MgZnSn2Sb4 (P2221)

MgZnSn2Sb4 was built from ZnSnSb2 (I-42d) by making a 2 + 2 superlattice of Zn and Mg (001) planes.

How was it computed?
Structure relaxed by HSE06 in our DFT code. Also run on that structure: LDA+U (VASP; U = 7.5 eV on Zn d). Relaxed separately: r2SCAN (our DFT code) and the machine-learned potential SevenNet-0.

Computing times, on virtual CPUs of a shared AMD EPYC server
Method | k-points | One run
HSE06 (our DFT code) | 4×4×2 | 75 s on 6 CPUs
r2SCAN (our DFT code) | 4×4×2 | 91 s on 2 CPUs
LDA+U (VASP) | 4×4×2 | not given
G0W0@r2SCAN (VASP) | 2×2×1 | not given
SevenNet-0 | n/a | under 1 s on 1 CPU
One run is the wall time to compute the 16-atom cell from scratch, at fixed geometry with those k-points, plus any analysis of its bands, orbitals and charges, which differs between methods.

Spin-orbit coupling is left out of the properties listed below, though the crystal holds Sb.

Where are the atoms?
Orthorhombic, P2221 (No. 17), with a = 6.444 Å, b = 12.835 Å, c = 6.414 Å
Mg 2d (1/2, 0.1275, 1/4)
Zn 2c (0, 0.3788, 1/4)
Sn 2c (0, 0.1288, 3/4), 2d (1/2, 0.6220, 1/4)
Sb 2a (0.252, 0, 0), 2b (0.232, 1/2, 0), 4e (0.243, 0.2569, 0.488)

Mg has 4 Sb at 2.79 to 2.80 Å; Zn has 4 Sb at 2.69 Å; Sn has 4 Sb at 2.82 to 2.83 Å.

What does the calculation predict?
Property | Method and value
Band gap (eV) | HSE06 gives 0.67, r2SCAN gives 0.39, LDA+U gives 0.00
Formation energy (eV/atom) | HSE06 gives −0.159, r2SCAN gives −0.152, SevenNet-0 gives −0.102
Volume per atom (Å³) | HSE06 gives 33.16, r2SCAN gives 33.13, SevenNet-0 gives 34.25
Bulk modulus (GPa) | SevenNet-0 gives 41
Harmonic-mean electron mass (m_e) | r2SCAN gives 0.034
Harmonic-mean hole mass (m_e) | r2SCAN gives 0.09

In HSE06 the gap is direct in this ordered cell. The hybrid MN12-SX in the program VASP has no result, as it failed a test of convergence.

What is known of its stability?
At 0 K, SevenNet-0 finds no imaginary vibration in a supercell of 64 atoms.